Computed properties of ZrNb2Mn (P4/mmm)

The starting structure is a calculated one from the Alexandria database (agm001149849).

Method
r2SCAN: meta-GGA DFT (VASP), gave the structure
HSE06: hybrid DFT (VASP), at the r2SCAN geometry
PBEsol: plane-wave DFT (GPAW), relaxed for itself
SevenNet-l3i5: machine-learned potential, relaxed for itself

Computing times, on virtual CPUs of a shared Intel Xeon server
Method | k-points | One run
r2SCAN (VASP) | 12×12×5 | not given
r2SCAN (GPAW) | 12×12×5 | 2 min on 4 CPUs
PBEsol (GPAW) | 12×12×5 | 76 s on 2 CPUs
revTPSS (VASP) | 12×12×5 | not given
HSE06 (VASP) | 10×10×4 | not given
SevenNet-l3i5 | n/a | under 1 s on 1 CPU
One run is the wall time to compute the 4-atom cell from scratch, at fixed geometry with those k-points, plus any analysis of its bands, orbitals and charges, which differs between methods. HSE06 (VASP) takes its exact exchange from every second k-point along each axis.

The properties listed below are for a state with no moment on Mn. The formation energy's elemental references include antiferromagnetic fcc Mn. The Fermi velocity is from interpolated bands, which at times puts it 10 to 20% too low. HSE06 tends to make a metal's bands too wide and its moments too large, so a GGA is often nearer to measurement. The density of states is a broadened average over interpolated bands, and can be 20% or more from the value at the Fermi level itself. The k-mesh alone can make changes of about 3% in the density of states, so its trend here is hardly resolved.

Structure
The crystal is tetragonal, P4/mmm (No. 123), with a = 3.085 Å, c = 7.293 Å. Its sites are Mn 1b (0, 0, 1/2); Zr 1a (0, 0, 0); Nb 2h (1/2, 1/2, 0.296).

Properties
Formation energy (eV/atom): r2SCAN gives 0.120, PBEsol gives 0.021, SevenNet-l3i5 gives 0.014
Volume per atom (Å³): r2SCAN gives 17.35, PBEsol gives 16.77, SevenNet-l3i5 gives 17.93
Bulk modulus (GPa): SevenNet-l3i5 gives 139
Density of states at E_F (states/eV per atom): r2SCAN gives 0.91, HSE06 gives 0.70, PBEsol gives 0.97
Shear modulus (GPa): SevenNet-l3i5 gives 28
Debye temperature from elasticity (K): SevenNet-l3i5 gives 246
Highest phonon at Γ (cm⁻¹): SevenNet-l3i5 gives 188
Mean Fermi velocity (10⁵ m/s): r2SCAN gives 3.7, HSE06 gives 4.8, PBEsol gives 3.6

It has no band gap in r2SCAN, and the states at the Fermi level are mainly Nb d and Mn d. It has none in HSE06 either.

Stability
At 0 K, vdW-DF2 in the program VASP finds no imaginary vibration at the zone centre. In r2SCAN it is unstable against its elements.